Relaxed structures: Pb2NbZrO6

In Pb2NbZrO6, every Pb atom was replaced by Sr or Ba. Each began in the structure of Pb2NbZrO6, and the atoms and the lattice relaxed within its symmetry.

Ba2NbZrO6 (P4/mmm), held on the lattice of Pb2NbZrO6, relaxed in PBE (VASP):
{"group": "P4/mmm", "cell": {"a": 4.136, "c": 8.278}, "sites": [["Ba", "2g", 0, 0, 0.2481], ["Nb", "1c", 0.5, 0.5, 0], ["O", "2e", 0, 0.5, 0.5], ["O", "2f", 0, 0.5, 0], ["O", "2h", 0.5, 0.5, 0.2443], ["Zr", "1d", 0.5, 0.5, 0.5]]}
